Orthorhombic LuCoNi4Pb from first principles

The starting structure is that of LuNi5Sn (Pnma), with the Ni on one of its sites replaced by Co, and Sn replaced by Pb.

VASP relaxed the atoms and the lattice in PBE, with PBE PAW potentials (Co, Ni_pv, Lu_3, Pb_d), a 520 eV cutoff, Gaussian smearing of 0.1 eV and 3×6×3 k-points along the computed cell's own vectors. The spins are collinear and spin–orbit coupling is left out, so no moment has an orbital part. An atom's moment is the part within a sphere round it, so the atoms' moments needn't add up to the cell's. In a test, such moments on V to Ni lay typically 0.2 to 0.4 μB from measured ordered moments. In a test, a search of spin orders like the one below ended with antiparallel spins for three in four known antiferromagnets, and with parallel ones for seven in eight ferromagnets.

Computing times, on virtual CPUs of a shared Intel Xeon server
Method | k-points | Work | Runs | Total CPU time
PBE (VASP) | 3×6×3 | 1 cell of 28 atoms, relaxed | 6 | 13 h
A total includes any relaxation, mostly from another method's geometry, and further runs for band edges, spin states, other properties or references, whose cells and meshes can differ.

The PBE formation energy is against the pure elements, each relaxed by the same method, and has no fitted corrections. In a test on known compounds, such values lay typically 0.05 eV per atom from measured enthalpies, and over 0.18 in one case of ten. It doesn't show whether the crystal is stable against other compounds.

Property | Method and value
Net spin moment of the 28-atom cell | PBE gives 0.00 μB
Formation energy | PBE gives −0.175 eV/atom
Volume | PBE gives 14.50 Å³ per atom

In PBE the state given has antiparallel spins that cancel, and no gap or one of under 0.1 eV. Its spins started with sizes of 2.5 μB on Co. The crystal was first relaxed from a start with parallel spins, and two other patterns of signs were then tried at that geometry. The lower lay 2 meV per atom of Co below the first state, so it was relaxed in its turn and is the one given. The first had parallel spins, with a net moment of 8.60 μB for this cell. So small a difference leaves the true order open. The relaxation kept the symmetry of the atoms and their starting spins. Any distortions of under 0.02 Å were then averaged out.

The crystal is orthorhombic (Pnma). Its 28-atom cell in extended XYZ format, in Å:
28
Lattice="8.0246 0 0 0 4.8722 0 0 0 10.3852" pbc="T T T"
Co 5.47 1.218 2.494
Co 6.566 3.654 7.687
Co 1.458 1.218 2.699
Co 2.554 3.654 7.891
Ni 3.322 3.654 10.182
Ni 0.69 1.218 4.989
Ni 7.334 3.654 5.396
Ni 4.702 1.218 0.204
Ni 0.48 3.654 9.259
Ni 3.533 1.218 4.067
Ni 4.492 3.654 6.318
Ni 7.545 1.218 1.126
Ni 4.597 4.859 8.463
Ni 7.439 0.013 3.27
Ni 0.585 2.449 7.115
Ni 3.427 2.423 1.922
Ni 3.427 0.013 1.922
Ni 0.585 4.859 7.115
Ni 7.439 2.423 3.27
Ni 4.597 2.449 8.463
Lu 5.932 3.654 0.656
Lu 6.105 1.218 5.849
Lu 1.919 3.654 4.536
Lu 2.093 1.218 9.729
Pb 1.042 3.654 1.402
Pb 2.971 1.218 6.595
Pb 5.054 3.654 3.79
Pb 6.983 1.218 8.983

Spin moments in μB, in the same order of atoms:
PBE: 1.38 −1.38 1.38 −1.38 −0.14 0.14 −0.14 0.14 −0.17 0.17 −0.17 0.17 −0.26 0.26 −0.26 0.26 0.26 −0.26 0.26 −0.26 −0.03 0.03 −0.03 0.03 −0.01 0.01 −0.01 0.01